Relaxed structures: Al6P3As2Sb

One point defect at a time was put into Al6P3As2Sb: P vacancy (site 2 of 2); P-on-As antisite. The perfect cell has 36 atoms. Its lattice was held, and the atoms relaxed.

A neutral P vacancy (site 2 of 2) in Al6P3As2Sb (C2), 36-atom cell, spin-polarized, relaxed in PBEsol (VASP):
35
Lattice="3.7895 -2.8249 7.5861 -2.5296 5.6498 7.5877 -6.319 -8.4748 0.0016" pbc="T T T"
Al -0.663 -1.816 2.059
As -4.94 -8.957 2.581
Al -3.159 -4.667 3.157
P -1.23 2.327 3.719
P -1.298 -3.275 3.866
Al -5.695 -7.524 4.442
As -3.786 -6.106 5.033
As -3.922 -0.473 5.011
Al -1.672 -7.402 5.153
Al -1.806 3.789 5.545
Al -1.941 -1.827 5.691
P 0.001 -6.063 6.287
P -6.3 -3.349 6.313
P -0.018 -0.5 6.271
Al 1.793 -1.944 6.931
Al -4.507 -4.806 6.98
Al -4.607 0.871 6.959
Sb -2.423 -8.888 7.302
Sb -2.539 2.337 7.593
Sb -2.63 -3.2 7.865
Al -0.517 -4.726 8.225
Al -6.824 -1.955 8.216
Al -0.525 0.807 8.221
P -5.057 -6.194 8.857
P 1.292 -3.272 8.889
P -5.097 -0.452 8.913
Al -3.172 -7.529 9.455
Al -3.402 -1.77 10.043
As -1.282 -6.109 10.105
As -1.284 -0.469 10.173
Al -5.542 -4.777 10.72
Al 0.645 -1.862 10.737
Al -2.017 -4.793 12.021
Al -1.914 0.993 12.033
As 0.032 2.357 12.615

A neutral P-on-As antisite in Al6P3As2Sb (C2), 36-atom cell, relaxed in PBEsol (VASP):
36
Lattice="3.7895 -2.8249 7.5861 -2.5296 5.6498 7.5877 -6.319 -8.4748 0.0016" pbc="T T T"
Al -0.7 -1.819 2.007
As -5.045 -8.946 2.565
Al -3.129 -4.683 3.129
P -1.278 -3.283 3.8
P -1.278 2.34 3.803
Al -5.718 -7.513 4.441
As -3.798 -6.114 5.01
P -3.802 -0.467 5.019
Al -1.832 -7.464 5.575
Al -1.888 -1.779 5.561
Al -1.822 3.841 5.579
P 0.027 -6.133 6.279
P -6.29 -3.282 6.28
P -0.008 -0.471 6.281
Al -4.559 -4.801 6.941
Al -4.538 0.818 6.888
Al 1.738 -1.972 6.953
Sb -2.537 -8.95 7.591
Sb -2.524 -3.299 7.576
Sb -2.528 2.336 7.582
Al -0.489 -4.807 8.224
Al -6.815 -1.975 8.231
Al -0.492 0.843 8.241
P -5.072 -6.12 8.893
P 1.237 -3.295 8.907
P -5.064 -0.468 8.865
Al -3.232 -7.467 9.611
Al -3.227 -1.818 9.597
As -1.262 -6.106 10.158
As -1.26 -0.472 10.168
Al -5.652 -4.687 10.745
Al 0.635 -1.894 10.785
P -3.776 -3.299 11.387
Al -1.877 -4.652 12.039
Al -1.935 0.973 12.032
As -0.011 2.361 12.621
